Relaxed structures from a DFT study of interstitial W in HfO2 (P21/c)

They can include metastable forms and reference structures, such as a clean host or a free molecule. Learned potentials proposed many of the starting structures, and made any amorphous part.

A periodic cell (Hf24O48W, charge +4, net moment 2 μB), relaxed in HSE06:
73
Lattice="5.9776 -5.1817 -5.2301 5.9776 5.1817 -5.2301 3.3847 0 10.4407" pbc="T T T"
O 8.486 0.967 -7.036
Hf 10.143 -0.17 -6.731
Hf 7.288 -2.729 -6.325
Hf 7.276 2.41 -6.304
O 8.97 -1.637 -5.962
O 10.874 1.336 -5.338
O 6.24 -1.252 -5.142
O 11.352 -1.177 -5.108
O 6.195 3.935 -5.082
O 8.097 1.72 -4.452
O 8.06 -3.473 -4.369
Hf 9.84 -2.203 -4.128
Hf 9.841 2.624 -4.089
Hf 6.962 0.222 -3.773
Hf 12.085 0.209 -3.68
Hf 6.661 -5.001 -3.62
O 8.632 -0.834 -3.387
O 5.39 1.325 -2.811
O 5.242 -3.841 -2.7
O 10.466 1.229 -2.703
O 5.904 -1.414 -2.576
O 10.909 -1.461 -2.467
O 5.747 3.85 -2.472
Hf 4.449 -0.214 -1.875
O 7.604 -4.346 -1.824
O 7.615 0.87 -1.816
O 12.783 0.871 -1.809
Hf 9.332 -0.213 -1.482
Hf 14.483 -0.205 -1.52
O 2.589 0.809 -1.517
Hf 6.523 -2.863 -1.103
Hf 6.49 2.403 -1.103
O 8.142 -1.699 -0.762
O 8.17 3.47 -0.811
O 2.972 -1.511 -0.675
O 4.771 1.399 -0.269
O 9.979 1.267 -0.104
O 10.474 -1.246 0.14
O 5.134 -1.046 0.15
W 3.276 0.2 0.38
O 7.204 -3.453 0.804
O 7.144 1.747 0.787
O 12.304 1.714 0.782
Hf 8.933 -2.373 1.1
Hf 8.917 2.787 1.091
Hf 11.116 0.245 1.539
Hf 6.132 0.21 1.558
O 2.522 -0.939 1.799
O 7.745 -0.885 1.833
O 12.829 -0.851 1.841
O 7.772 4.297 1.837
O 4.192 1.055 2.097
O 9.651 -3.843 2.508
O 9.522 1.349 2.507
O 4.871 -1.413 2.736
O 10.029 -1.308 2.732
O 10.077 3.865 2.726
O 6.632 0.87 3.433
Hf 3.382 -0.245 3.74
Hf 8.47 -0.193 3.721
Hf 5.596 -2.833 4.142
Hf 5.641 2.447 4.268
O 7.3 -1.719 4.399
O 7.316 3.48 4.471
O 9.147 -3.907 5.123
O 4.028 1.259 5.059
O 9.134 1.279 5.09
O 4.492 -1.249 5.352
Hf 8.043 -2.425 6.23
O 6.307 1.729 6.152
Hf 8.026 2.827 6.334
Hf 5.108 0.166 6.73
O 6.865 -0.889 6.974

A periodic cell (Hf24O48W, charge +6), relaxed in DD-RSH-CAM:
73
Lattice="5.9776 -5.1817 -5.2301 5.9776 5.1817 -5.2301 3.3847 0 10.4407" pbc="T T T"
Hf 10.501 -0.223 -7.261
O 8.542 0.755 -6.698
O 8.977 -1.436 -5.914
O 10.664 1.302 -5.565
O 6.215 -1.243 -5.095
O 6.236 3.909 -5.145
O 11.034 -1.009 -5.025
W 9.233 0.178 -4.949
O 8.122 -3.431 -4.487
O 8.086 1.546 -4.427
Hf 9.884 -2.613 -4.074
Hf 6.571 0.149 -3.588
Hf 12.136 0.171 -3.643
O 8.547 -0.867 -3.544
O 10.192 1.013 -3.21
O 5.432 -3.866 -2.85
O 5.221 1.315 -2.686
O 5.913 3.729 -2.589
O 5.735 -1.355 -2.473
O 10.823 -1.45 -2.486
O 7.634 -4.324 -1.868
O 7.622 0.817 -1.892
O 12.61 0.861 -1.799
O 2.496 0.951 -1.806
Hf 9.382 -0.251 -1.512
Hf 4.128 -0.199 -1.491
Hf 14.441 -0.208 -1.501
Hf 6.534 -2.791 -1.127
Hf 6.558 2.269 -1.113
O 8.172 -1.722 -0.86
O 2.971 -1.68 -0.701
O 8.122 3.481 -0.745
O 10.026 1.235 -0.199
O 4.914 1.324 -0.11
O 10.438 -1.28 0.104
O 5.36 -1.234 0.118
O 7.113 -3.474 0.737
O 7.233 1.662 0.76
O 12.299 1.696 0.928
Hf 8.909 -2.434 1.071
Hf 3.892 -2.224 1.118
Hf 8.926 2.785 1.093
Hf 11.055 0.136 1.448
Hf 1.05 0.221 1.414
Hf 6.133 0.165 1.547
O 12.822 -0.91 1.728
O 2.654 -0.897 1.846
O 7.776 -0.937 1.842
O 7.742 4.245 1.862
O 9.52 -3.85 2.494
O 4.508 1.184 2.518
O 9.676 1.318 2.497
O 10.081 -1.332 2.707
O 10.017 3.865 2.727
O 4.929 -1.491 2.768
O 6.828 0.864 3.387
Hf 8.511 -0.216 3.692
Hf 3.357 -0.242 3.751
Hf 10.631 -2.794 4.099
Hf 5.598 2.316 4.135
Hf 10.637 2.476 4.089
Hf 5.659 -2.733 4.282
O 7.29 3.449 4.41
O 7.329 -1.704 4.486
O 9.165 -3.911 5.071
O 4.003 1.237 5.115
O 9.156 1.271 5.135
O 4.486 -1.277 5.371
O 6.322 1.676 5.992
Hf 8.021 2.714 6.201
Hf 8.019 -2.367 6.318
Hf 5.132 0.217 6.76
O 6.848 -0.875 7.09

A periodic cell (Hf24O48W, charge +5, net moment 1 μB), relaxed in DD-RSH-CAM:
73
Lattice="5.9776 -5.1817 -5.2301 5.9776 5.1817 -5.2301 3.3847 0 10.4407" pbc="T T T"
Hf 10.449 -0.244 -7.163
O 8.564 0.774 -6.735
Hf 7.266 2.453 -6.353
Hf 7.269 -2.792 -6.319
O 8.965 -1.496 -5.9
O 10.729 1.339 -5.503
O 6.232 3.907 -5.157
O 6.209 -1.248 -5.088
O 11.1 -1.048 -5.08
W 9.261 0.194 -4.924
O 8.116 -3.484 -4.479
O 8.065 1.583 -4.457
Hf 9.854 -2.595 -4.091
Hf 12.128 0.174 -3.669
Hf 6.593 0.155 -3.594
O 8.539 -0.913 -3.527
O 10.18 1.015 -3.194
O 5.405 -3.881 -2.823
O 5.226 1.315 -2.695
O 5.901 3.734 -2.597
O 5.741 -1.355 -2.473
O 10.829 -1.442 -2.5
O 7.632 -4.321 -1.855
O 7.614 0.83 -1.883
O 12.612 0.863 -1.816
O 2.503 0.951 -1.817
Hf 9.365 -0.256 -1.52
Hf 4.137 -0.194 -1.495
Hf 14.445 -0.207 -1.514
Hf 6.516 -2.802 -1.119
Hf 6.538 2.295 -1.113
O 8.166 -1.72 -0.844
O 8.13 3.478 -0.752
O 2.979 -1.67 -0.713
O 10.024 1.235 -0.203
O 4.911 1.321 -0.115
O 10.447 -1.275 0.104
O 5.359 -1.218 0.122
O 7.142 -3.476 0.747
O 7.229 1.676 0.764
O 12.294 1.7 0.912
Hf 8.915 -2.425 1.075
Hf 3.878 -2.218 1.11
Hf 8.931 2.785 1.086
Hf 1.005 0.202 1.437
Hf 11.077 0.133 1.465
Hf 6.126 0.18 1.54
O 12.83 -0.915 1.734
O 7.771 -0.929 1.841
O 7.742 4.254 1.848
O 2.638 -0.896 1.85
O 9.529 -3.851 2.494
O 4.503 1.193 2.511
O 9.672 1.316 2.492
O 10.079 -1.333 2.716
O 10.02 3.862 2.719
O 4.925 -1.487 2.762
O 6.822 0.863 3.388
Hf 3.356 -0.236 3.741
Hf 8.507 -0.221 3.695
Hf 5.598 2.323 4.129
Hf 5.657 -2.74 4.272
O 7.289 3.455 4.402
O 7.327 -1.709 4.485
O 9.153 -3.914 5.078
O 4.007 1.243 5.112
O 9.147 1.265 5.126
O 4.49 -1.272 5.364
O 6.326 1.679 5.987
Hf 8.025 2.731 6.206
Hf 8.024 -2.381 6.327
Hf 5.139 0.22 6.758
O 6.851 -0.88 7.085

A periodic cell (Hf24O48W, charge +4), relaxed in DD-RSH-CAM:
73
Lattice="5.9776 -5.1817 -5.2301 5.9776 5.1817 -5.2301 3.3847 0 10.4407" pbc="T T T"
O 8.443 0.877 -6.95
Hf 10.103 -0.138 -6.729
Hf 7.286 -2.792 -6.333
O 9.02 -1.732 -6.024
O 10.88 1.287 -5.314
O 11.28 -1.248 -5.156
O 6.219 3.955 -5.169
O 6.165 -1.284 -5.14
O 7.972 -3.398 -4.392
O 7.893 1.813 -4.28
Hf 9.649 -2.32 -4.099
Hf 6.71 0.047 -3.705
Hf 12.05 0.181 -3.735
O 8.521 -0.785 -3.412
O 5.328 -3.919 -2.708
O 5.214 1.283 -2.68
O 10.021 1.575 -2.626
W 8.09 2.611 -2.618
O 6.186 3.634 -2.618
O 5.749 -1.388 -2.545
O 10.855 -1.228 -2.529
O 12.591 0.886 -1.885
O 7.663 -4.361 -1.825
O 2.445 0.844 -1.796
O 7.54 0.88 -1.746
Hf 4.145 -0.228 -1.572
Hf 14.42 -0.153 -1.564
Hf 9.342 -0.209 -1.481
Hf 6.533 -2.826 -1.138
O 8.303 3.4 -0.957
Hf 6.098 2.304 -0.928
O 3.065 -1.776 -0.776
O 8.212 -1.746 -0.845
O 9.965 1.264 -0.068
O 5.5 -1.169 0.012
O 4.704 1.206 -0.019
O 10.485 -1.227 0.115
O 7.161 -3.411 0.789
O 12.265 1.705 0.789
O 7.14 1.813 0.767
Hf 4.104 -2.268 0.922
Hf 8.897 -2.353 1.095
Hf 8.943 2.776 1.111
Hf 0.864 0.247 1.473
Hf 11.124 0.191 1.536
Hf 6.06 0.264 1.565
O 2.665 -0.842 1.737
O 7.734 4.343 1.712
O 7.761 -0.806 1.789
O 12.961 -0.849 1.862
O 9.526 -3.828 2.484
O 4.457 1.424 2.538
O 9.58 1.355 2.504
O 10.042 -1.316 2.719
O 4.991 -1.245 2.674
O 9.987 3.864 2.698
O 6.769 0.93 3.409
Hf 8.448 -0.208 3.689
Hf 3.497 -0.009 3.697
Hf 10.623 2.447 4.094
Hf 5.605 2.462 4.147
Hf 5.549 -2.745 4.168
O 7.263 -1.715 4.42
O 7.304 3.513 4.414
O 9.083 -3.916 5.087
O 4.041 1.321 5.132
O 9.141 1.252 5.115
O 4.452 -1.214 5.321
O 6.328 1.752 6.013
Hf 7.986 -2.425 6.285
Hf 8.041 2.782 6.264
Hf 5.143 0.246 6.744
O 6.822 -0.893 7.024

A periodic cell (Hf24O48W, charge +3, net moment 1 μB), relaxed in DD-RSH-CAM:
73
Lattice="5.9776 -5.1817 -5.2301 5.9776 5.1817 -5.2301 3.3847 0 10.4407" pbc="T T T"
O 8.506 0.97 -7.052
Hf 10.169 -0.158 -6.729
Hf 7.307 -2.732 -6.314
Hf 7.299 2.407 -6.294
O 8.989 -1.627 -5.963
O 10.899 1.339 -5.337
O 6.24 -1.245 -5.14
O 11.351 -1.173 -5.098
O 6.203 3.934 -5.072
O 8.114 1.672 -4.474
O 8.043 -3.421 -4.373
Hf 9.825 -2.216 -4.131
Hf 9.826 2.656 -4.092
Hf 6.948 0.214 -3.75
Hf 12.088 0.217 -3.683
Hf 6.732 -4.991 -3.622
O 8.635 -0.831 -3.372
O 5.409 1.339 -2.791
O 5.279 -3.848 -2.703
O 10.488 1.241 -2.704
O 5.914 -1.414 -2.567
O 10.904 -1.462 -2.462
O 5.759 3.865 -2.461
O 7.63 -4.329 -1.824
Hf 4.438 -0.21 -1.81
O 7.647 0.896 -1.823
O 12.8 0.883 -1.819
Hf 9.343 -0.204 -1.486
Hf 14.496 -0.2 -1.512
O 2.608 0.826 -1.537
Hf 6.525 -2.842 -1.105
Hf 6.497 2.406 -1.098
O 8.172 3.488 -0.775
O 8.152 -1.684 -0.746
O 2.989 -1.55 -0.677
O 4.825 1.408 -0.23
O 10.007 1.272 -0.104
O 10.48 -1.244 0.146
O 5.174 -1.068 0.14
W 3.283 0.194 0.386
O 7.229 -3.463 0.794
O 7.179 1.731 0.78
O 12.329 1.707 0.774
Hf 8.942 -2.369 1.103
Hf 8.927 2.792 1.101
Hf 11.138 0.245 1.541
Hf 6.127 0.213 1.551
O 2.515 -1.007 1.846
O 7.746 -0.888 1.847
O 12.838 -0.859 1.855
O 7.77 4.29 1.859
O 4.2 1.052 2.108
O 9.675 -3.844 2.506
O 9.549 1.346 2.507
O 4.888 -1.402 2.747
O 10.03 -1.303 2.736
O 10.079 3.87 2.737
O 6.65 0.891 3.419
Hf 3.389 -0.244 3.741
Hf 8.477 -0.19 3.721
Hf 5.614 -2.826 4.146
Hf 5.657 2.455 4.274
O 7.308 -1.707 4.417
O 7.323 3.497 4.492
O 9.16 -3.9 5.118
O 4.056 1.265 5.057
O 9.147 1.283 5.092
O 4.496 -1.249 5.362
O 6.329 1.73 6.14
Hf 8.062 -2.411 6.252
Hf 8.05 2.829 6.349
Hf 5.143 0.161 6.739
O 6.879 -0.89 6.985

A periodic cell (Hf24O48W, charge +2), relaxed in DD-RSH-CAM:
73
Lattice="5.9776 -5.1817 -5.2301 5.9776 5.1817 -5.2301 3.3847 0 10.4407" pbc="T T T"
O 8.456 0.855 -7.09
Hf 10.125 -0.251 -6.777
Hf 7.29 -2.844 -6.337
Hf 7.3 2.36 -6.339
O 9 -1.753 -6.029
O 10.842 1.133 -5.358
O 11.303 -1.358 -5.12
O 6.195 -1.29 -5.081
O 6.211 3.877 -5.128
O 8.061 -3.516 -4.471
O 8.045 1.67 -4.481
Hf 9.701 -2.361 -4.116
Hf 9.73 2.744 -4.138
Hf 6.863 0.22 -3.759
Hf 12.007 0.135 -3.718
O 8.598 -0.862 -3.431
O 5.313 -3.778 -2.765
O 10.467 1.305 -2.764
O 5.343 1.351 -2.749
O 10.936 -1.364 -2.521
O 5.735 3.888 -2.528
O 6.025 -1.15 -2.194
O 7.573 -4.41 -1.854
O 12.754 0.843 -1.872
O 7.734 1.004 -1.9
O 2.512 0.851 -1.835
Hf 9.426 -0.208 -1.572
Hf 4.158 -0.257 -1.534
Hf 6.413 -2.992 -1.093
Hf 6.409 2.477 -1.118
O 8.197 -1.84 -0.93
O 3.052 -1.763 -0.796
O 8.12 3.478 -0.759
W 6.902 -0.223 -0.481
O 10.046 1.241 -0.152
O 5.061 1.07 -0.12
O 10.449 -1.302 0.109
O 5.372 -1.441 0.214
O 7.226 -3.581 0.737
O 7.276 1.538 0.679
O 12.309 1.659 0.725
Hf 8.896 -2.452 1.061
Hf 8.917 2.75 1.06
O 7.607 -0.88 1.545
Hf 0.903 0.168 1.489
Hf 11.099 0.177 1.488
O 2.6 -0.926 1.815
O 12.787 -0.918 1.798
Hf 5.829 0.187 1.764
O 7.71 4.193 1.824
O 9.579 -3.891 2.465
O 9.537 1.287 2.467
O 4.33 1.375 2.566
O 9.935 -1.362 2.698
O 10.052 3.813 2.705
O 4.842 -1.352 2.791
O 6.754 0.882 3.431
Hf 3.302 -0.24 3.748
Hf 8.477 -0.197 3.681
Hf 8.465 4.913 3.666
Hf 5.583 -2.849 4.093
Hf 5.553 2.393 4.179
O 7.301 -1.745 4.321
O 7.272 3.454 4.439
O 9.131 -3.965 5.063
O 4.007 1.22 5.135
O 9.123 1.215 5.067
O 4.492 -1.301 5.351
O 6.322 1.675 6.017
Hf 7.99 -2.468 6.191
Hf 8.014 2.79 6.295
Hf 5.158 0.167 6.729
O 6.966 -0.921 7.028

A periodic cell (Hf24O48W, charge +1, net moment 1 μB), relaxed in DD-RSH-CAM:
73
Lattice="5.9776 -5.1817 -5.2301 5.9776 5.1817 -5.2301 3.3847 0 10.4407" pbc="T T T"
O 8.546 0.965 -7.137
Hf 10.274 -0.179 -6.943
Hf 7.317 -2.785 -6.308
Hf 7.326 2.372 -6.338
O 8.92 -1.494 -5.873
O 10.862 1.359 -5.466
O 6.171 -1.285 -5.092
O 11.217 -1.176 -5.095
O 6.236 3.907 -5.124
O 8.113 -3.581 -4.534
W 9.524 0.098 -4.481
O 8.093 1.676 -4.368
Hf 9.784 -2.536 -4.117
Hf 6.812 0.143 -3.657
Hf 12.113 0.209 -3.675
O 8.397 -1.169 -3.246
O 10.387 1.299 -2.876
O 5.372 -3.863 -2.815
O 5.304 1.316 -2.729
O 10.881 -1.363 -2.464
O 5.73 -1.343 -2.475
O 5.833 3.808 -2.542
O 7.659 -4.264 -1.86
O 2.558 0.975 -1.873
O 7.629 0.861 -1.825
O 12.746 0.875 -1.824
Hf 9.326 -0.276 -1.489
Hf 4.202 -0.195 -1.528
Hf 14.485 -0.228 -1.521
Hf 6.482 -2.793 -1.108
Hf 6.477 2.353 -1.11
O 8.136 3.494 -0.775
O 8.136 -1.681 -0.708
O 3.003 -1.647 -0.743
O 10.004 1.243 -0.158
O 4.901 1.284 -0.128
O 10.465 -1.277 0.124
O 5.366 -1.201 0.116
O 12.312 1.68 0.744
O 7.218 -3.481 0.767
O 7.206 1.71 0.771
Hf 8.922 -2.391 1.107
Hf 3.832 -2.252 1.083
Hf 8.927 2.786 1.074
Hf 0.933 0.196 1.487
Hf 6.077 0.209 1.534
Hf 11.12 0.206 1.5
O 12.807 -0.952 1.781
O 7.737 -0.906 1.849
O 7.766 4.256 1.846
O 2.62 -0.876 1.86
O 9.574 -3.864 2.492
O 4.498 1.274 2.527
O 9.574 1.319 2.475
O 4.931 -1.349 2.734
O 10.046 -1.327 2.733
O 10.063 3.836 2.729
O 6.808 0.893 3.388
Hf 3.362 -0.212 3.722
Hf 8.482 -0.22 3.704
Hf 5.601 -2.804 4.134
Hf 5.608 2.361 4.141
O 7.27 -1.704 4.434
O 7.31 3.466 4.426
O 9.154 -3.922 5.069
O 9.178 1.247 5.092
O 4.03 1.255 5.117
O 4.491 -1.273 5.337
O 6.367 1.664 5.974
Hf 8.011 -2.386 6.297
Hf 8.059 2.766 6.272
Hf 5.158 0.217 6.741
O 6.834 -0.907 7.061

A periodic cell (Hf24O48W), relaxed in DD-RSH-CAM:
73
Lattice="5.9776 -5.1817 -5.2301 5.9776 5.1817 -5.2301 3.3847 0 10.4407" pbc="T T T"
O 8.533 0.993 -7.191
Hf 10.24 -0.152 -6.931
Hf 7.323 -2.784 -6.301
Hf 7.33 2.37 -6.335
O 8.914 -1.491 -5.881
O 10.845 1.375 -5.473
O 6.166 -1.288 -5.099
O 11.218 -1.18 -5.116
O 6.246 3.916 -5.118
O 8.123 -3.572 -4.529
W 9.509 0.112 -4.475
O 8.076 1.717 -4.372
Hf 9.807 -2.498 -4.093
Hf 6.837 0.141 -3.658
Hf 12.057 0.169 -3.641
O 8.363 -1.212 -3.252
O 5.371 -3.853 -2.818
O 10.402 1.371 -2.847
O 5.305 1.323 -2.72
O 5.721 -1.343 -2.472
O 5.821 3.823 -2.538
O 11.003 -1.434 -2.408
O 7.655 -4.268 -1.853
O 2.554 0.967 -1.864
O 7.631 0.854 -1.822
O 12.743 0.858 -1.803
Hf 9.364 -0.286 -1.598
Hf 4.211 -0.191 -1.527
Hf 14.48 -0.233 -1.523
Hf 6.486 -2.791 -1.099
Hf 6.47 2.356 -1.115
O 3.006 -1.641 -0.751
O 8.14 3.484 -0.785
O 8.15 -1.692 -0.726
O 10.004 1.233 -0.171
O 4.899 1.289 -0.123
O 10.47 -1.294 0.118
O 5.369 -1.192 0.116
O 12.31 1.683 0.729
O 7.193 -3.491 0.78
O 7.196 1.718 0.772
Hf 8.905 -2.39 1.09
Hf 3.832 -2.249 1.082
Hf 8.921 2.78 1.07
Hf 0.934 0.209 1.489
Hf 6.069 0.214 1.536
Hf 11.104 0.204 1.468
O 7.731 -0.905 1.843
O 12.802 -0.944 1.773
O 7.77 4.248 1.846
O 2.62 -0.866 1.86
O 9.572 -3.863 2.494
O 4.492 1.269 2.538
O 9.559 1.314 2.464
O 4.937 -1.32 2.736
O 10.044 -1.327 2.726
O 10.067 3.834 2.73
O 6.814 0.881 3.391
Hf 3.362 -0.211 3.721
Hf 8.489 -0.226 3.701
Hf 5.589 -2.808 4.122
Hf 5.622 2.333 4.173
O 7.268 -1.705 4.425
O 7.336 3.445 4.44
O 9.156 -3.921 5.07
O 4.03 1.238 5.132
O 9.18 1.244 5.087
O 4.49 -1.279 5.338
O 6.381 1.653 6.009
Hf 8.006 -2.383 6.293
Hf 8.071 2.776 6.288
Hf 5.15 0.212 6.754
O 6.83 -0.909 7.061

A periodic cell (Hf24O48W, charge +4, net moment 2 μB), relaxed in DD-RSH-CAM:
73
Lattice="5.9776 -5.1817 -5.2301 5.9776 5.1817 -5.2301 3.3847 0 10.4407" pbc="T T T"
O 8.492 0.975 -7.049
Hf 10.142 -0.165 -6.732
Hf 7.289 -2.725 -6.323
Hf 7.281 2.414 -6.306
O 8.961 -1.622 -5.946
O 10.885 1.344 -5.339
O 6.23 -1.254 -5.139
O 11.338 -1.179 -5.103
O 6.186 3.934 -5.08
O 8.104 1.705 -4.466
O 8.059 -3.475 -4.378
Hf 9.832 -2.203 -4.126
Hf 9.837 2.62 -4.089
Hf 6.959 0.218 -3.771
Hf 12.089 0.206 -3.682
Hf 6.669 -5.003 -3.625
O 8.623 -0.843 -3.373
O 5.396 1.323 -2.814
O 5.255 -3.851 -2.704
O 10.476 1.225 -2.708
O 5.893 -1.415 -2.571
O 10.896 -1.463 -2.463
O 5.743 3.853 -2.472
Hf 4.447 -0.211 -1.884
O 7.611 -4.34 -1.837
O 7.624 0.885 -1.831
O 12.792 0.883 -1.826
Hf 9.328 -0.21 -1.482
Hf 14.48 -0.203 -1.519
O 2.597 0.817 -1.522
Hf 6.529 -2.863 -1.109
Hf 6.492 2.407 -1.106
O 8.163 3.48 -0.799
O 8.133 -1.686 -0.746
O 2.972 -1.509 -0.667
O 4.775 1.404 -0.277
O 9.989 1.268 -0.108
O 10.464 -1.249 0.144
O 5.12 -1.037 0.161
W 3.276 0.204 0.382
O 7.216 -3.469 0.787
O 7.148 1.733 0.77
O 12.312 1.699 0.767
Hf 8.93 -2.375 1.102
Hf 8.913 2.782 1.092
Hf 11.12 0.241 1.539
Hf 6.138 0.207 1.564
O 2.523 -0.94 1.805
O 7.739 -0.896 1.851
O 12.822 -0.864 1.858
O 7.764 4.283 1.852
O 4.202 1.049 2.088
O 9.666 -3.846 2.505
O 9.533 1.345 2.502
O 4.859 -1.415 2.742
O 10.02 -1.306 2.736
O 10.067 3.868 2.729
O 6.64 0.886 3.422
Hf 3.379 -0.243 3.739
Hf 8.47 -0.191 3.724
Hf 5.599 -2.832 4.142
Hf 5.644 2.454 4.273
O 7.292 -1.707 4.416
O 7.309 3.494 4.489
O 9.153 -3.903 5.122
O 4.039 1.261 5.052
O 9.149 1.282 5.086
O 4.477 -1.253 5.355
O 6.315 1.719 6.14
Hf 8.04 -2.427 6.234
Hf 8.026 2.824 6.336
Hf 5.109 0.16 6.723
O 6.855 -0.897 6.983

A periodic cell (Hf24O48W, charge +3, net moment 1 μB), relaxed in HSE06:
73
Lattice="5.9776 -5.1817 -5.2301 5.9776 5.1817 -5.2301 3.3847 0 10.4407" pbc="T T T"
O 8.425 0.879 -7.088
Hf 10.098 -0.218 -6.792
Hf 7.26 -2.813 -6.345
Hf 7.275 2.386 -6.344
O 8.986 -1.733 -6.055
O 10.819 1.173 -5.371
O 6.181 -1.264 -5.075
O 11.294 -1.332 -5.14
O 6.207 3.91 -5.144
O 8.045 -3.487 -4.484
O 8.024 1.703 -4.459
Hf 9.685 -2.339 -4.143
Hf 9.709 2.775 -4.147
Hf 6.835 0.246 -3.754
Hf 12.009 0.162 -3.744
O 8.58 -0.848 -3.434
O 5.288 -3.721 -2.776
O 10.44 1.319 -2.781
O 5.326 1.399 -2.755
O 10.937 -1.341 -2.545
O 5.725 3.937 -2.545
O 6.035 -1.057 -2.13
O 7.561 -4.359 -1.858
O 12.723 0.847 -1.871
O 7.715 1.01 -1.858
O 2.474 0.877 -1.844
Hf 4.105 -0.215 -1.561
Hf 9.475 -0.194 -1.625
Hf 14.432 -0.248 -1.574
Hf 6.375 2.522 -1.154
Hf 6.374 -2.966 -1.11
O 8.164 -1.766 -0.879
O 3.054 -1.744 -0.809
O 8.097 3.498 -0.781
W 6.947 -0.189 -0.4
O 9.992 1.247 -0.168
O 5.041 1.074 -0.144
O 10.434 -1.278 0.079
O 5.405 -1.405 0.213
O 7.208 -3.542 0.734
O 7.235 1.555 0.674
O 12.257 1.699 0.723
Hf 8.912 2.78 1.05
Hf 8.899 -2.448 1.074
O 7.625 -0.819 1.521
Hf 0.88 0.207 1.473
Hf 11.068 0.201 1.48
O 2.588 -0.884 1.795
O 12.776 -0.869 1.77
Hf 5.786 0.211 1.794
O 7.704 4.22 1.797
O 9.55 -3.877 2.466
O 9.5 1.315 2.464
O 4.304 1.413 2.559
O 9.926 -1.339 2.69
O 10.051 3.833 2.686
O 4.823 -1.343 2.775
O 6.724 0.88 3.456
Hf 3.278 -0.217 3.738
Hf 8.469 -0.167 3.687
Hf 5.56 -2.832 4.079
Hf 5.546 2.411 4.177
O 7.291 -1.742 4.276
O 7.269 3.461 4.41
O 9.1 -3.941 5.056
O 3.977 1.243 5.13
O 9.102 1.246 5.07
O 4.478 -1.281 5.33
O 6.294 1.719 6.027
Hf 7.956 -2.45 6.159
Hf 8 2.828 6.282
Hf 5.134 0.191 6.708
O 6.968 -0.876 6.997

A periodic cell (Hf24O48W, charge +3, net moment 1 μB), relaxed in DD-RSH-CAM:
73
Lattice="5.9776 -5.1817 -5.2301 5.9776 5.1817 -5.2301 3.3847 0 10.4407" pbc="T T T"
O 8.435 0.895 -7.104
Hf 10.092 -0.219 -6.789
Hf 7.264 -2.812 -6.346
Hf 7.281 2.389 -6.342
O 8.973 -1.716 -6.036
O 10.831 1.17 -5.376
O 6.171 -1.262 -5.07
O 11.284 -1.342 -5.136
O 6.197 3.909 -5.14
O 8.054 -3.501 -4.499
O 8.034 1.693 -4.469
Hf 9.677 -2.338 -4.139
Hf 9.71 2.775 -4.146
Hf 6.84 0.246 -3.75
Hf 12.013 0.159 -3.744
O 8.573 -0.855 -3.419
O 5.301 -3.721 -2.782
O 10.447 1.319 -2.781
O 5.337 1.403 -2.762
O 10.927 -1.335 -2.541
O 5.716 3.939 -2.537
O 6.028 -1.052 -2.12
O 7.568 -4.348 -1.873
O 2.484 0.89 -1.862
O 12.731 0.861 -1.89
O 7.712 1.005 -1.854
Hf 4.103 -0.213 -1.562
Hf 9.474 -0.191 -1.625
Hf 14.429 -0.245 -1.576
Hf 6.378 2.521 -1.152
Hf 6.377 -2.967 -1.112
O 8.159 -1.758 -0.871
O 3.047 -1.728 -0.792
O 8.086 3.507 -0.767
W 6.939 -0.191 -0.405
O 5.054 1.066 -0.152
O 10.001 1.247 -0.171
O 10.427 -1.279 0.08
O 5.406 -1.408 0.22
O 7.216 -3.556 0.718
O 7.238 1.548 0.665
O 12.268 1.682 0.704
Hf 8.894 -2.447 1.069
Hf 8.904 2.776 1.051
O 7.618 -0.82 1.518
Hf 0.884 0.203 1.474
Hf 11.073 0.2 1.48
O 2.579 -0.898 1.812
O 12.765 -0.886 1.788
Hf 5.787 0.208 1.796
O 7.697 4.21 1.811
O 9.559 -3.876 2.459
O 9.511 1.313 2.46
O 4.312 1.412 2.557
O 9.914 -1.339 2.691
O 10.041 3.835 2.691
O 4.816 -1.337 2.781
O 6.732 0.892 3.441
Hf 3.271 -0.216 3.741
Hf 8.467 -0.163 3.685
Hf 5.563 -2.83 4.079
Hf 5.55 2.413 4.178
O 7.282 -1.729 4.288
O 7.259 3.477 4.425
O 9.11 -3.938 5.051
O 3.987 1.245 5.128
O 9.115 1.246 5.063
O 4.465 -1.284 5.336
O 6.304 1.704 6.009
Hf 7.955 -2.454 6.155
Hf 7.996 2.826 6.281
Hf 5.135 0.19 6.707
O 6.961 -0.892 7.011
